Relaxed structures: Ni3Fe

In Ni3Fe, one Fe atom in 8 was replaced by Mn, Ga or Pt. All runs used one cell of 32 atoms, in which the atoms and the lattice relaxed.

Mn substituting for Fe in Ni3Fe (I4/mmm), 1 in 8, spin-polarized, relaxed in PBE:
{"group": "I4/mmm", "cell": {"a": 7.093, "c": 14.185}, "sites": [["Fe", "2b", 0, 0, 0.5], ["Fe", "4c", 0, 0.5, 0], ["Fe", "8f", 0.25, 0.25, 0.25], ["Mn", "2a", 0, 0, 0], ["Ni", "4d", 0, 0.5, 0.25], ["Ni", "4e", 0, 0, 0.2495], ["Ni", "8h", 0.2487, 0.2487, 0.5], ["Ni", "16n", 0, 0.2497, 0.3747], ["Ni", "16n", 0, 0.2515, 0.1257]]}

Ga substituting for Fe in Ni3Fe (I4/mmm), 1 in 8, spin-polarized, relaxed in PBE:
{"group": "I4/mmm", "cell": {"a": 7.093, "c": 14.196}, "sites": [["Fe", "2b", 0, 0, 0.5], ["Fe", "4c", 0, 0.5, 0], ["Fe", "8f", 0.25, 0.25, 0.25], ["Ga", "2a", 0, 0, 0], ["Ni", "4d", 0, 0.5, 0.25], ["Ni", "4e", 0, 0, 0.2499], ["Ni", "8h", 0.2474, 0.2474, 0.5], ["Ni", "16n", 0, 0.2498, 0.3745], ["Ni", "16n", 0, 0.2519, 0.1262]]}

Pt substituting for Fe in Ni3Fe (I4/mmm), 1 in 8, spin-polarized, relaxed in PBE:
{"group": "I4/mmm", "cell": {"a": 7.114, "c": 14.243}, "sites": [["Fe", "2b", 0, 0, 0.5], ["Fe", "4c", 0, 0.5, 0], ["Fe", "8f", 0.25, 0.25, 0.25], ["Ni", "4d", 0, 0.5, 0.25], ["Ni", "4e", 0, 0, 0.2501], ["Ni", "8h", 0.2447, 0.2447, 0.5], ["Ni", "16n", 0, 0.249, 0.3741], ["Ni", "16n", 0, 0.2534, 0.1272], ["Pt", "2a", 0, 0, 0]]}
